Relaxed structures: Sn4S4SeTe3

One point defect at a time was put into Sn4S4SeTe3: Se-on-Sn antisite (next to 4 S, 1 Se and 1 Te); Te vacancy (site 2 of 3). The perfect cell has 24 atoms. Its lattice was held, and the atoms relaxed.

Sn4S4SeTe3 (Cm), relaxed in PBE (CP2K):
{"group": "Cm", "cell": {"a": 13.211, "b": 8.392, "c": 7.541, "beta": 123.62}, "sites": [["S", "4b", 0.1162, 0.2804, 0.6136], ["S", "4b", 0.1301, 0.2808, 0.1291], ["Se", "2a", 0.3729, 0, 0.1159], ["Sn", "2a", 0.1227, 0.5, 0.8709], ["Sn", "2a", 0.1252, 0.5, 0.3755], ["Sn", "4b", 0.3733, 0.2393, 0.3702], ["Te", "2a", 0.3523, 0, 0.6324], ["Te", "2a", 0.3935, 0.5, 0.1114], ["Te", "2a", 0.394, 0.5, 0.6681]]}

A neutral Se-on-Sn antisite (next to 4 S, 1 Se and 1 Te) in Sn4S4SeTe3 (Cm), 24-atom cell, relaxed in PBEsol (VASP):
24
Lattice="6.5578 -4.0734 0.0639 6.5578 4.0734 0.0639 -2.0653 -4.0734 12.0096" pbc="T T T"
Te 4.324 0 0.457
Te 11.272 0 0.844
S 7.7 -1.816 0.86
S 7.7 1.816 0.86
Sn 3.271 -1.936 2.319
Sn 6.573 0 2.331
Sn 9.829 -2.137 2.383
Se 2.121 0 3.814
S 5.423 -1.771 3.863
S 5.423 1.771 3.863
Te 8.849 0 4.186
Se 4.465 0 5.297
Te 6.529 -4.073 6.47
Te 6.887 0 6.732
S 3.378 -1.813 6.795
S 9.935 -2.261 6.859
Sn 5.485 -6.02 8.319
Sn 8.795 -4.073 8.309
Sn 5.485 -2.127 8.319
S 1.111 -1.818 9.736
S 7.669 -2.255 9.799
Se 4.383 -4.073 9.865
Te 4.494 0 10.149
Sn 6.685 -4.073 11.339

A neutral Se-on-Sn antisite (next to 4 S, 1 Se and 1 Te) in Sn4S4SeTe3 (Cm), 24-atom cell, relaxed in PBE (CP2K):
24
Lattice="6.7327 -4.1958 0.0749 6.7327 4.1958 0.0749 -2.103 -4.1958 12.2978" pbc="T T T"
Te 4.453 0 0.52
S 7.92 -1.843 0.908
Te 11.519 0 0.883
S 7.92 1.843 0.908
Sn 3.361 -1.992 2.382
Sn 6.758 0 2.404
Sn 10.094 -2.204 2.457
Se 2.221 0 3.899
S 5.554 -1.792 3.955
S 5.554 1.792 3.955
Te 9.081 0 4.267
Se 4.589 0 5.424
Te 6.728 -4.196 6.674
Te 7.029 0 6.91
S 3.499 -1.838 6.98
S 10.232 -2.358 7.055
Sn 5.646 -6.197 8.525
Sn 9.055 -4.196 8.525
Sn 5.646 -2.194 8.525
S 7.871 -2.353 10.035
S 1.138 -1.843 9.96
Se 4.548 -4.196 10.099
Te 4.625 0 10.359
Sn 6.877 -4.196 11.618

A neutral Te vacancy (site 2 of 3) in Sn4S4SeTe3 (Cm), 24-atom cell, relaxed in PBEsol (VASP):
23
Lattice="6.5578 -4.0734 0.0639 6.5578 4.0734 0.0639 -2.0653 -4.0734 12.0096" pbc="T T T"
Te 4.436 0.304 0.401
S 7.686 1.841 0.795
S 7.672 -1.758 0.872
Sn 3.439 -1.965 2.181
Sn 6.602 0.093 2.387
Sn 9.755 -2.234 2.502
S 5.569 -1.786 3.826
Se 2.176 -0.179 3.794
S 5.418 1.842 3.878
Te 8.963 -0.017 4.113
Sn 4.471 -0.054 5.351
Te 6.534 -4.068 6.542
S 3.373 -1.844 6.842
S 9.915 -2.303 6.877
Te 6.976 0.036 6.865
Sn 5.465 -6.12 8.335
Sn 8.76 -4.091 8.401
Sn 5.5 -2.027 8.356
Se 4.16 -4.118 9.712
S 1.012 -1.777 9.883
S 7.618 -2.312 9.969
Te 4.405 0 10.206
Sn 6.277 -4.066 11.207

A neutral Te vacancy (site 2 of 3) in Sn4S4SeTe3 (Cm), 24-atom cell, relaxed in PBE (CP2K):
23
Lattice="6.7327 -4.1958 0.0749 6.7327 4.1958 0.0749 -2.103 -4.1958 12.2978" pbc="T T T"
Te 4.556 0.305 0.455
S 7.909 1.849 0.823
S 7.906 -1.787 0.903
Sn 3.505 -1.987 2.275
Sn 6.782 0.085 2.441
Sn 10.031 -2.297 2.582
S 5.7 -1.799 3.917
Se 2.26 -0.134 3.903
S 5.566 1.871 3.96
Te 9.188 -0.021 4.189
Sn 4.6 -0.04 5.486
Te 6.722 -4.207 6.753
S 3.486 -1.864 7.01
Te 7.116 0.024 7.045
S 10.211 -2.393 7.077
Sn 5.627 -6.313 8.552
Sn 9.009 -4.214 8.614
Sn 5.647 -2.1 8.559
Se 4.326 -4.253 9.964
S 1.047 -1.811 10.11
S 7.818 -2.414 10.202
Te 4.523 -0.006 10.425
Sn 6.47 -4.197 11.477
